Relaxed structures: YNbO4

In YNbO4, a fraction x of the Y atoms was replaced by Al. Every composition used one cell of 12 atoms with 2 of these sites, and the atoms and the lattice relaxed.

YNbO4 (C2/c), relaxed in r2SCAN (VASP):
{"group": "C2/c", "cell": {"a": 7.079, "b": 10.984, "c": 5.092, "beta": 131.74}, "sites": [["Nb", "4e", 0, 0.3923, 0.25], ["O", "8f", 0.1602, 0.2896, 0.1617], ["O", "8f", 0.2467, 0.4677, 0.7023], ["Y", "4e", 0, 0.1286, 0.75]]}

YNbO4 (C2/c), relaxed in vdW-DF-cx (SIESTA):
{"group": "C2/c", "cell": {"a": 7.02, "b": 10.942, "c": 5.073, "beta": 131.3}, "sites": [["Nb", "4e", 0, 0.3947, 0.25], ["O", "8f", 0.1596, 0.2885, 0.1608], ["O", "8f", 0.2467, 0.4686, 0.7094], ["Y", "4e", 0, 0.1293, 0.75]]}

YAlNb2O8 (C2), relaxed in PBEsol (VASP):
{"group": "C2", "cell": {"a": 6.707, "b": 10.479, "c": 4.901, "beta": 131.76}, "sites": [["Al", "2b", 0, 0.8634, 0.5], ["Nb", "2a", 0, 0.6538, 0], ["Nb", "2b", 0, 0.3805, 0.5], ["O", "4c", 0.1464, 0.5335, 0.8856], ["O", "4c", 0.1906, 0.9497, 0.4244], ["O", "4c", 0.211, 0.2187, 0.5255], ["O", "4c", 0.2341, 0.7904, 0.9562], ["Y", "2a", 0, 0.1174, 0]]}

YAlNb2O8 (C2), relaxed in vdW-DF-cx (SIESTA):
{"group": "C2", "cell": {"a": 6.735, "b": 10.52, "c": 4.92, "beta": 131.79}, "sites": [["Al", "2b", 0, 0.8637, 0.5], ["Nb", "2a", 0, 0.6534, 0], ["Nb", "2b", 0, 0.3803, 0.5], ["O", "4c", 0.1485, 0.5329, 0.889], ["O", "4c", 0.1908, 0.9507, 0.4241], ["O", "4c", 0.2115, 0.2187, 0.5242], ["O", "4c", 0.2352, 0.7902, 0.9581], ["Y", "2a", 0, 0.1174, 0]]}

AlNbO4 (C2/c), relaxed in r2SCAN (VASP):
{"group": "C2/c", "cell": {"a": 6.277, "b": 10.148, "c": 4.694, "beta": 130.64}, "sites": [["Al", "4e", 0, 0.0901, 0.25], ["Nb", "4e", 0, 0.3675, 0.75], ["O", "8f", 0.1727, 0.2042, 0.1582], ["O", "8f", 0.2413, 0.4607, 0.255]]}

AlNbO4 (C2/c), relaxed in vdW-DF-cx (SIESTA):
{"group": "C2/c", "cell": {"a": 6.296, "b": 10.095, "c": 4.722, "beta": 130.52}, "sites": [["Al", "4e", 0, 0.0899, 0.25], ["Nb", "4e", 0, 0.3668, 0.75], ["O", "8f", 0.1696, 0.2067, 0.1539], ["O", "8f", 0.239, 0.4619, 0.2548]]}
